Relaxed structures: Cu2GeTe3

In Cu2GeTe3, every Cu atom was replaced by Li, Ag or Au. Each began in the structure of Cu2GeTe3, and the atoms and the lattice relaxed within its symmetry.

Ag2GeTe3 (Imm2), relaxed in HSE06:
{"group": "Imm2", "cell": {"a": 4.421, "b": 13.264, "c": 6.457}, "sites": [["Ag", "4d", 0, 0.3372, 0.002], ["Ge", "2a", 0, 0, 0.0313], ["Te", "2b", 0, 0.5, 0.2819], ["Te", "4d", 0, 0.163, 0.2448]]}

Au2GeTe3 (Imm2), relaxed in HSE06:
{"group": "Imm2", "cell": {"a": 4.478, "b": 13.115, "c": 6.223}, "sites": [["Au", "4d", 0, 0.3354, 0.9982], ["Ge", "2a", 0, 0, 0.0261], ["Te", "2b", 0, 0.5, 0.2725], ["Te", "4d", 0, 0.1662, 0.2558]]}
